Relaxed structures: LuGaH4F2

In LuGaH4F2, every Lu atom was replaced by Sc, Y, La or Dy. Each began in the structure of LuGaH4F2, and the atoms and the lattice relaxed within its symmetry.

LuGaH4F2 (I4/mmm), relaxed in PBEsol (VASP) (doubtful):
{"group": "I4/mmm", "cell": {"a": 5.297, "c": 8.243}, "sites": [["F", "4e", 0, 0, 0.2513], ["Ga", "2b", 0, 0, 0.5], ["H", "8h", 0.2242, 0.2242, 0.5], ["Lu", "2a", 0, 0, 0]]}

LuGaH4F2 (I4/mmm), relaxed in vdW-DF (SIESTA):
{"group": "I4/mmm", "cell": {"a": 5.372, "c": 8.504}, "sites": [["F", "4e", 0, 0, 0.2482], ["Ga", "2b", 0, 0, 0.5], ["H", "8h", 0.2248, 0.2248, 0.5], ["Lu", "2a", 0, 0, 0]]}

ScGaH4F2 (I4/mmm), unstable to distortion according to a learned potential, relaxed in r2SCAN (VASP):
{"group": "I4/mmm", "cell": {"a": 5.134, "c": 8.013}, "sites": [["F", "4e", 0, 0, 0.2451], ["Ga", "2b", 0, 0, 0.5], ["H", "8h", 0.2295, 0.2295, 0.5], ["Sc", "2a", 0, 0, 0]]}

YGaH4F2 (I4/mmm), unstable to distortion according to a learned potential, relaxed in r2SCAN (VASP):
{"group": "I4/mmm", "cell": {"a": 5.387, "c": 8.318}, "sites": [["F", "4e", 0, 0, 0.2539], ["Ga", "2b", 0, 0, 0.5], ["H", "8h", 0.2199, 0.2199, 0.5], ["Y", "2a", 0, 0, 0]]}

LaGaH4F2 (I4/mmm), unstable to distortion according to a learned potential, relaxed in r2SCAN (VASP):
{"group": "I4/mmm", "cell": {"a": 5.641, "c": 8.636}, "sites": [["F", "4e", 0, 0, 0.2596], ["Ga", "2b", 0, 0, 0.5], ["H", "8h", 0.2102, 0.2102, 0.5], ["La", "2a", 0, 0, 0]]}

LaGaH4F2 (I4/mmm), unstable to distortion according to a learned potential, relaxed in vdW-DF (SIESTA):
{"group": "I4/mmm", "cell": {"a": 5.703, "c": 8.867}, "sites": [["F", "4e", 0, 0, 0.2549], ["Ga", "2b", 0, 0, 0.5], ["H", "8h", 0.2116, 0.2116, 0.5], ["La", "2a", 0, 0, 0]]}

LaGaH4F2 (I4/mmm), held on the lattice of LuGaH4F2, relaxed in PBEsol (VASP):
{"group": "I4/mmm", "cell": {"a": 5.297, "c": 8.243}, "sites": [["F", "4e", 0, 0, 0.2621], ["Ga", "2b", 0, 0, 0.5], ["H", "8h", 0.215, 0.215, 0.5], ["La", "2a", 0, 0, 0]]}

LaGaH4F2 (I4/mmm), held on the lattice of LuGaH4F2, relaxed in r2SCAN (VASP):
{"group": "I4/mmm", "cell": {"a": 5.287, "c": 8.244}, "sites": [["F", "4e", 0, 0, 0.264], ["Ga", "2b", 0, 0, 0.5], ["H", "8h", 0.2147, 0.2147, 0.5], ["La", "2a", 0, 0, 0]]}
